Relaxed structures: AlPSSe3

One point defect at a time was put into AlPSSe3: S vacancy; Se-on-S antisite. The perfect cell has 36 atoms. Its lattice was held, and the atoms relaxed.

A neutral S vacancy in AlPSSe3 (P1), 36-atom cell, relaxed in HSE06:
35
Lattice="3.0109 8.9126 -4.5215 -3.0369 8.9018 4.5159 5.6214 -0.0359 9.057" pbc="T T T"
Se 1.571 10.585 -1.095
Se 1.658 4.581 -1.039
Se 0.996 13.489 0.846
Se 1.307 7.612 1.141
Se 4.521 10.235 1.089
Se 1.293 1.629 1.181
P -0.031 2.986 2.319
P 5.84 8.905 2.261
P -0.016 8.963 2.295
P -0.1 14.813 2.26
S 1.28 15.914 3.326
S 1.258 4.174 3.396
Se 4.459 7.587 3.38
S 7.078 10.11 3.379
S 1.23 10.187 3.383
Se 4.505 13.457 3.372
Se -1.333 7.599 3.457
Al 2.876 2.945 4.472
Al 2.792 8.934 4.507
Al 8.597 8.87 4.549
Al 2.872 14.775 4.547
Se 4.171 4.599 5.634
Se 1.477 7.246 5.635
Se 4.161 16.509 5.605
Se 4.249 10.449 5.664
Se 7.224 7.301 5.766
Se 1.825 13.241 6.069
P 2.828 5.926 6.786
P 3.215 11.795 7.1
S 4.043 7.132 7.924
Se 1.62 10.518 8.05
Al 5.272 11.776 8.805
Al 5.596 5.916 9.075
Se 4.251 4.274 10.219
Se 4.141 10.124 10.164

A neutral S vacancy in AlPSSe3 (P1), 36-atom cell, relaxed in PBEsol:
35
Lattice="2.9352 8.6657 -4.4833 -2.9525 8.658 4.4884 5.4891 -0.0268 9.0023" pbc="T T T"
Se 1.664 4.378 -0.966
Se 1.581 10.216 -1.016
Al -0.029 5.786 0.042
Se 1.047 13.133 0.847
Se 1.361 7.417 1.142
Se 4.318 9.923 1.066
Se 1.345 1.6 1.158
P -0.022 2.916 2.314
P 5.705 8.662 2.256
P -0.004 8.752 2.288
P -0.099 14.431 2.264
S 1.255 15.597 3.308
S 1.238 4.168 3.368
Se 4.371 7.298 3.399
S 1.213 10.021 3.377
Se 4.409 12.999 3.374
Se -1.259 7.316 3.465
Al 2.796 2.869 4.444
Al 8.382 8.627 4.538
Al 2.718 8.697 4.483
Al 2.795 14.381 4.509
Se 4.163 4.453 5.618
Se 1.357 7.016 5.572
Se 4.242 10.168 5.617
Se 4.159 16.048 5.581
Se 6.936 7.101 5.726
Se 1.677 12.853 5.987
P 2.771 5.766 6.749
P 3.151 11.499 7.038
S 3.977 1.258 7.844
S 3.939 7.025 7.895
Se 1.615 10.153 8.018
Al 5.143 11.473 8.739
Se 4.05 4.138 10.148
Se 3.953 9.836 10.072

A neutral S vacancy in AlPSSe3 (P1), 36-atom cell, relaxed in r2SCAN:
35
Lattice="2.9975 8.8453 -4.5333 -3.0051 8.8282 4.5273 5.594 -0.03 9.09" pbc="T T T"
Se 1.578 10.484 -1.082
Se 1.67 4.531 -1.018
Al -0.02 5.904 0.027
Se 1.031 13.381 0.862
Se 1.328 7.551 1.148
Se 4.484 10.146 1.086
Se 1.306 1.611 1.186
P -0.024 2.967 2.332
P 5.818 8.835 2.274
P 0.001 8.904 2.308
P -0.079 14.708 2.275
S 1.292 15.831 3.336
S 1.26 4.171 3.406
Se 4.44 7.511 3.4
S 1.242 10.142 3.396
S 7.05 10.059 3.389
Se 4.485 13.333 3.375
Se -1.31 7.523 3.473
Al 2.859 2.923 4.489
Al 2.788 8.874 4.525
Al 8.551 8.81 4.573
Al 2.864 14.663 4.553
Se 1.464 7.19 5.648
Se 4.181 16.357 5.636
Se 4.181 4.548 5.657
Se 4.262 10.367 5.683
Se 7.163 7.247 5.781
Se 1.788 13.123 6.041
P 2.828 5.881 6.808
P 3.204 11.714 7.113
S 4.035 7.098 7.951
Se 1.616 10.413 8.062
Al 5.261 11.696 8.846
Se 4.114 10.056 10.201
Se 4.211 4.246 10.257

A neutral Se-on-S antisite in AlPSSe3 (P1), 36-atom cell, relaxed in HSE06:
36
Lattice="3.0109 8.9126 -4.5215 -3.0369 8.9018 4.5159 5.6214 -0.0359 9.057" pbc="T T T"
Se 1.686 4.607 -1.104
Se 1.7 10.535 -1.089
Al 0.043 11.877 0.035
Se 1.349 1.642 1.124
Se 1.333 7.564 1.131
Se 4.475 10.215 1.159
Se 1.371 13.526 1.178
P 0.018 2.972 2.289
P 0.002 8.898 2.29
P 5.832 8.901 2.305
P 0.007 14.858 2.3
S 1.256 4.19 3.389
Se 4.5 7.545 3.441
Se -1.345 7.559 3.424
S 1.249 10.108 3.389
S 7.081 10.114 3.399
S 1.234 16.082 3.403
Se 4.486 13.494 3.456
Al 2.798 2.946 4.525
Al 2.797 8.869 4.521
Al 2.777 14.825 4.521
Se 1.413 13.16 5.609
Se 4.141 4.586 5.666
Se 1.459 7.227 5.669
Se 7.316 7.227 5.674
Se 4.117 10.523 5.659
Se 4.12 16.469 5.654
P 2.811 5.919 6.828
P 2.754 11.855 6.785
S 4.062 7.138 7.914
Se 1.43 10.506 7.935
Se 4.054 13.21 7.948
Al 5.612 5.896 9.042
Se 4.284 4.243 10.189
Se 4.293 10.199 10.198
Al 2.592 8.869 13.56

A neutral Se-on-S antisite in AlPSSe3 (P1), 36-atom cell, relaxed in PBEsol:
36
Lattice="2.9352 8.6657 -4.4833 -2.9525 8.658 4.4884 5.4891 -0.0268 9.0023" pbc="T T T"
Se 1.666 4.392 -1.067
Se 1.682 10.159 -1.047
Al 0.038 11.55 0.046
Se 1.402 1.601 1.111
Se 1.388 7.362 1.116
Se 4.27 9.92 1.139
Se 1.434 13.155 1.175
P 0.023 2.9 2.276
P 0.009 8.658 2.28
P 5.693 8.673 2.299
P 0.022 14.454 2.295
S 1.225 4.17 3.372
Se -1.282 7.262 3.433
S 1.218 9.923 3.375
S 1.208 15.733 3.396
Se 4.422 7.255 3.454
Se 4.414 13.041 3.481
Al 2.732 2.87 4.498
Al 2.729 8.627 4.499
Al 2.71 14.417 4.507
Se 4.131 4.487 5.614
Se 1.329 7.014 5.619
Se 7.047 7.007 5.622
Se 4.11 10.246 5.619
Se 1.291 12.774 5.561
Se 4.112 16.035 5.614
P 2.749 5.774 6.79
P 2.701 11.538 6.754
S 3.97 1.273 7.875
S 3.966 7.047 7.87
Se 1.434 10.13 7.92
Se 3.948 12.952 7.925
Al 5.472 5.741 8.988
Se 4.089 4.108 10.103
Se 4.101 9.902 10.121
Al 2.538 8.636 13.475

A neutral Se-on-S antisite in AlPSSe3 (P1), 36-atom cell, relaxed in r2SCAN:
36
Lattice="2.9975 8.8453 -4.5333 -3.0051 8.8282 4.5273 5.594 -0.03 9.09" pbc="T T T"
Se 1.678 4.551 -1.105
Se 1.7 10.431 -1.09
Al 0.053 11.782 0.035
Se 1.367 1.622 1.128
Se 1.354 7.497 1.134
Se 4.436 10.143 1.165
Se 1.399 13.412 1.181
P 0.027 2.951 2.296
P 0.014 8.828 2.298
P 5.809 8.842 2.318
P 0.027 14.742 2.309
S 1.257 4.182 3.399
Se -1.329 7.474 3.435
S 1.254 10.051 3.4
S 7.05 10.067 3.417
S 1.247 15.979 3.413
Se 4.483 7.468 3.456
Se 4.476 13.371 3.476
Al 2.785 2.927 4.543
Al 2.79 8.801 4.538
Al 2.777 14.712 4.54
Se 1.401 13.058 5.627
Se 4.145 4.549 5.686
Se 1.438 7.173 5.686
Se 7.261 7.182 5.699
Se 4.128 10.436 5.678
Se 4.137 16.343 5.669
P 2.758 11.765 6.81
P 2.806 5.879 6.854
S 4.05 7.112 7.942
Se 1.44 10.402 7.966
Se 4.052 13.133 7.976
Al 5.587 5.856 9.075
Se 4.25 4.212 10.218
Se 4.263 10.121 10.229
Al 2.595 8.803 13.606
